Relaxed structures: Ge3Si3N8

A uniaxial stress strained Ge3Si3N8 along [1-100]. Positive strain is tensile. Indices refer to the conventional cell of the ordered crystal (R-3m). On the cubic axes of the simpler crystal in which Si and Ge aren't told apart, [1-100] is of the type <211>. The atoms and the rest of the lattice relaxed, so that the only stress is the imposed one.

Ge3Si3N8 (R-3m), relaxed in PBEsol (VASP):
{"group": "R-3m", "cell": {"a": 5.653, "c": 13.839}, "sites": [["Ge", "9d", 0, 0.5, 0.5], ["N", "6c", 0, 0, 0.2453], ["N", "18h", 0.0161, 0.508, 0.7479], ["Si", "3a", 0, 0, 0], ["Si", "6c", 0, 0, 0.3737]]}

Ge3Si3N8 (R-3m), +1.2% uniaxial strain along [1-100], relaxed in PBEsol (VASP):
{"group": "C2/m", "cell": {"a": 9.803, "b": 5.637, "c": 5.656, "beta": 124.58}, "sites": [["Ge", "2c", 0, 0, 0.5], ["Ge", "4e", 0.25, 0.25, 0], ["N", "4i", 0.2396, 0, 0.236], ["N", "4i", 0.2446, 0, 0.7533], ["N", "8j", 0.0025, 0.2383, 0.7607], ["Si", "2a", 0, 0, 0], ["Si", "4i", 0.1263, 0.5, 0.3742]]}

Ge3Si3N8 (R-3m), +2.4% uniaxial strain along [1-100], relaxed in PBEsol (VASP):
{"group": "C2/m", "cell": {"a": 9.821, "b": 5.622, "c": 5.66, "beta": 123.92}, "sites": [["Ge", "2c", 0, 0, 0.5], ["Ge", "4e", 0.25, 0.25, 0], ["N", "4i", 0.2394, 0, 0.2359], ["N", "4i", 0.244, 0, 0.7521], ["N", "8j", 0.003, 0.2386, 0.7612], ["Si", "2a", 0, 0, 0], ["Si", "4i", 0.1263, 0.5, 0.3746]]}

Ge3Si3N8 (R-3m), +3.6% uniaxial strain along [1-100], relaxed in PBEsol (VASP):
{"group": "C2/m", "cell": {"a": 9.841, "b": 5.608, "c": 5.665, "beta": 123.26}, "sites": [["Ge", "2c", 0, 0, 0.5], ["Ge", "4e", 0.25, 0.25, 0], ["N", "4i", 0.2392, 0, 0.2356], ["N", "4i", 0.2435, 0, 0.751], ["N", "8j", 0.0033, 0.2388, 0.7616], ["Si", "2a", 0, 0, 0], ["Si", "4i", 0.1262, 0.5, 0.3748]]}

Ge3Si3N8 (R-3m), +3.6% uniaxial strain along [1-100], other dimensions held, relaxed in PBEsol (VASP):
{"group": "C2/m", "cell": {"a": 9.826, "b": 5.653, "c": 5.72, "beta": 123.63}, "sites": [["Ge", "2c", 0, 0, 0.5], ["Ge", "4e", 0.25, 0.25, 0], ["N", "4i", 0.2393, 0, 0.2347], ["N", "4i", 0.2439, 0, 0.7522], ["N", "8j", 0.0029, 0.2382, 0.761], ["Si", "2a", 0, 0, 0], ["Si", "4i", 0.1263, 0.5, 0.3748]]}
